Relaxed structures: ZrTiSi2

The outermost plane of Ti on both faces of a (100) film of ZrTiSi2 was replaced by V, Hf or Ta. The film has 16 atoms in its cell. They relaxed, at the in-plane lattice that an earlier step gave it.

A (100) film of ZrTiSi2, about 8 Å thick (on the ordered crystal's own axes), with V for the outermost Ti, spin-polarized, relaxed in PBE:
16
Lattice="6.7708 0 0 0 5.1835 0 0 0 18.7527" pbc="T T F"
Si 5.139 3.158 6.507
Si 2.094 4.66 6.501
Zr 6.236 0.585 6.671
V 2.86 2.024 6.919
Zr 0.508 3.229 8.373
Ti 3.874 4.528 8.434
Si 1.463 0.704 8.451
Si 4.721 1.845 8.466
Ti 2.897 1.936 10.318
Si 5.307 3.295 10.302
Si 2.05 4.436 10.286
Zr 6.263 0.637 10.38
V 3.91 4.616 11.834
Zr 0.535 3.177 12.082
Si 1.631 0.567 12.246
Si 4.677 2.069 12.252

A (100) film of ZrTiSi2, about 8 Å thick (on the ordered crystal's own axes), with Ta for the outermost Ti, relaxed in PBE:
16
Lattice="6.7708 0 0 0 5.1835 0 0 0 18.7527" pbc="T T F"
Si 5.175 3.176 6.492
Si 2.096 4.646 6.457
Zr 6.235 0.598 6.658
Ta 2.86 2.001 6.867
Zr 0.513 3.227 8.359
Ti 3.863 4.552 8.414
Si 1.427 0.686 8.465
Si 4.757 1.848 8.481
Ti 2.908 1.96 10.339
Si 5.344 3.278 10.288
Si 2.014 4.44 10.271
Zr 6.258 0.636 10.393
Ta 3.91 4.592 11.886
Zr 0.536 3.19 12.095
Si 1.596 0.584 12.261
Si 4.675 2.055 12.296
